Relaxed structures: MgPbSSe

The amount of Cl in strained MgPbSSe was varied, by putting it in place of one S atom in cells of 36 and 16 atoms. In each cell the atoms and the lattice normal to the strained plane relaxed.

MgPbSSe (Cm), under -1.6% of biaxial strain in the (11-20) plane, relaxed in PBE (VASP):
{"group": "Cm", "cell": {"a": 6.878, "b": 4.093, "c": 7.041, "beta": 109.0}, "sites": [["Mg", "2a", 0.4954, 0, 0.4856], ["Pb", "2a", 0.0011, 0, 0.0063], ["S", "2a", 0.262, 0.5, 0.2914], ["Se", "2a", 0.2415, 0, 0.7168]]}

Cl substituting for S in MgPbSSe (Cm), under -1.6% of biaxial strain in the (11-20) plane, 11.1% Cl, relaxed in PBE (VASP):
36
Lattice="5.9209 3.2517 -6.1682 -5.9209 -3.2517 -6.1682 -9.2806 6.5031 0" pbc="T T T"
Mg -3.403 0.048 -10.277
Se -5.608 1.679 -10.278
Pb -1.181 3.257 -10.275
S -3.715 4.82 -10.286
Mg -5.735 6.444 -10.153
Se -4.517 -1.586 -8.24
S -2.579 1.534 -8.211
Mg -4.515 3.277 -8.23
Se -6.714 4.901 -8.196
Pb -9.232 6.528 -8.237
Pb -2.275 6.491 -8.22
S -4.818 8.052 -8.245
Mg -10.473 0.029 -6.168
Mg -3.515 0.142 -6.168
Se -12.658 1.689 -6.168
Se -5.651 1.721 -6.168
Se 1.462 1.695 -6.168
Pb -8.203 3.232 -6.168
Pb -1.125 3.25 -6.168
Pb 5.868 3.237 -6.168
Cl -11.004 4.769 -6.168
S -3.676 4.805 -6.168
S 3.345 4.815 -6.168
Mg -5.635 6.541 -6.168
Se -4.517 -1.586 -4.096
S -2.579 1.534 -4.125
Mg -4.515 3.277 -4.106
Se -6.714 4.901 -4.14
Pb -9.232 6.528 -4.1
Pb -2.275 6.491 -4.116
S -4.818 8.052 -4.091
Mg -5.735 6.444 -2.183
Mg -3.403 0.048 -2.059
Se -5.608 1.679 -2.058
Pb -1.181 3.257 -2.062
S -3.715 4.82 -2.05

Cl substituting for S in MgPbSSe (Cm), under -1.6% of biaxial strain in the (11-20) plane, 11.1% Cl, relaxed in PBEsol (SIESTA):
36
Lattice="5.9209 3.2517 -6.0729 -5.9209 -3.2517 -6.0729 -9.2806 6.5031 0" pbc="T T T"
Mg -3.397 0.05 -10.106
Se -5.61 1.691 -10.118
Pb -1.184 3.256 -10.12
S -3.702 4.825 -10.131
Mg -5.746 6.452 -10.021
Se -4.547 -1.576 -8.118
S -2.543 1.53 -8.078
Mg -4.508 3.272 -8.1
Se -6.711 4.91 -8.071
Pb -9.239 6.494 -8.052
Pb -2.278 6.484 -8.105
S -4.79 8.051 -8.139
Mg -10.471 0.034 -6.073
Mg -3.549 0.127 -6.073
Se -12.684 1.681 -6.073
Se -5.664 1.74 -6.073
Se 1.482 1.729 -6.073
Pb -1.12 3.243 -6.073
Pb 5.863 3.233 -6.073
Pb -8.232 3.269 -6.073
Cl -11.061 4.716 -6.073
S -3.647 4.8 -6.073
S 3.372 4.818 -6.073
Mg -5.626 6.543 -6.073
S -2.543 1.53 -4.067
Se -6.711 4.91 -4.075
Pb -9.239 6.494 -4.094
Se -4.547 -1.576 -4.027
Mg -4.508 3.272 -4.046
Pb -2.278 6.484 -4.041
S -4.79 8.051 -4.007
Mg -5.746 6.452 -2.124
Mg -3.397 0.05 -2.04
Se -5.61 1.691 -2.028
Pb -1.184 3.256 -2.026
S -3.702 4.825 -2.014

Cl substituting for S in MgPbSSe (Cm), under -1.6% of biaxial strain in the (11-20) plane, 25% Cl, relaxed in PBE (VASP):
16
Lattice="2.2398 -6.5032 4.1275 -2.2398 6.5032 4.1275 -4.801 -6.5033 0" pbc="T T T"
S -1.464 -1.689 2.035
Se -3.33 -4.822 2.064
Pb -5.892 -3.266 2.116
Mg -1.214 -6.55 2.203
Mg -0.135 -9.621 4.127
Se -2.334 -8.115 4.127
Pb 2.231 -6.5 4.127
Pb -4.817 -6.415 4.127
S -0.326 -4.964 4.127
Mg -2.246 -3.196 4.127
Se -4.455 -1.566 4.127
Cl -2.85 1.494 4.127
Mg -1.214 -6.55 6.052
Pb -5.892 -3.266 6.139
Se -3.33 -4.822 6.191
S -1.464 -1.689 6.22

Cl substituting for S in MgPbSSe (Cm), under -1.6% of biaxial strain in the (11-20) plane, 25% Cl, relaxed in PBEsol (SIESTA):
16
Lattice="2.2398 -6.5032 4.0646 -2.2398 6.5032 4.0646 -4.801 -6.5033 0" pbc="T T T"
Se -3.331 -4.806 2.029
S -1.435 -1.685 2.01
Pb -5.909 -3.283 2.091
Mg -1.214 -6.55 2.152
Mg -0.149 -9.62 4.065
Se -2.351 -8.104 4.065
Pb 2.238 -6.504 4.065
S -0.299 -4.963 4.065
Mg -2.245 -3.199 4.065
Se -4.458 -1.553 4.065
Pb -0.035 0.084 4.065
Cl -2.849 1.474 4.065
Mg -1.214 -6.55 5.978
Pb -5.909 -3.283 6.039
Se -3.331 -4.806 6.101
S -1.435 -1.685 6.12
